Computed properties of Rh5Ni (P-3m1)

This crystal was modelled from Rh5Co (P-3m1) by replacing Co by Ni.

Method
Structure relaxed by PBEsol in the program VASP. Also run on that structure: r2SCAN (GPAW). Relaxed separately: the hybrid HSE06 (our DFT code) and the machine-learned potential SevenNet-l3i5.

Computing times, on virtual CPUs of a shared Intel Xeon server
Method | k-points | One run
PBEsol (VASP) | 17×17×3 | not given
r2SCAN (GPAW) | 17×17×3 | 12 min on 8 CPUs
HSE06 (our DFT code) | 14×14×3 | not given
SevenNet-l3i5 | n/a | under 1 s on 1 CPU
PBEsol+DMFT (w2dynamics) | 22×22×4 | not given
One run is the wall time to compute the 6-atom cell from scratch, at fixed geometry with those k-points, plus any analysis of its bands, orbitals and charges, which differs between methods. DMFT's k-points and times are for primitive cells, which can have fewer atoms, and one run covers its bands and all the iterations of its loop.

HSE06 tends to make a metal's bands too wide and its moments too large, so a GGA is often nearer to measurement. The density of states is a broadened average over interpolated bands, and can be 20% or more from the value at the Fermi level itself. The spins were started parallel, and another order may lie lower.

Structure
data_Rh5Ni
_symmetry_space_group_name_H-M 'P-3m1'
_symmetry_Int_Tables_number 164
_cell_length_a 2.657
_cell_length_b 2.657
_cell_length_c 12.832
_cell_angle_alpha 90
_cell_angle_beta 90
_cell_angle_gamma 120
loop_
_atom_site_label
_atom_site_fract_x
_atom_site_fract_y
_atom_site_fract_z
Ni1 0 0 0
Rh1 0 0 0.5
Rh2 0.3333 0.6667 0.1592
Rh3 0.6667 0.3333 0.3296

Properties
Property | PBEsol | HSE06 | SevenNet-l3i5 | r2SCAN
Formation energy (eV/atom) | 0.028 | −0.051 | 0.027 | n/a
Spin moment per atom (μB) | 0.11 | 0.21 | n/a | 0.22
Volume per atom (Å³) | 13.07 | 13.32 | 13.85 | n/a
Bulk modulus (GPa) | n/a | n/a | 253 | n/a
Density of states at E_F (states/eV per atom) | 1.43 | 0.70 | n/a | 1.21
Highest phonon at Γ (cm⁻¹) | n/a | n/a | 306 | n/a

It has no band gap in PBEsol, and the states at the Fermi level are mainly Rh d and Ni d. It has none in HSE06 either. Local-orbital PBEsol in the program CP2K has no result, as it failed a test of convergence. Dynamical mean-field theory (PBEsol+DMFT in w2dynamics; U = 8.5 eV and J = 0.93 eV on Ni d; U = 4.5 eV and J = 0.67 eV on Rh d) describes the paramagnet at 600 K. Such results depend on U and J. The paramagnet is a Fermi liquid. It has a mass enhancement of 1.4 and no large unscreened d moment.

Stability
At 0 K, PBEsol in our DFT code finds no imaginary vibration at the zone centre. In PBEsol it is unstable against its elements.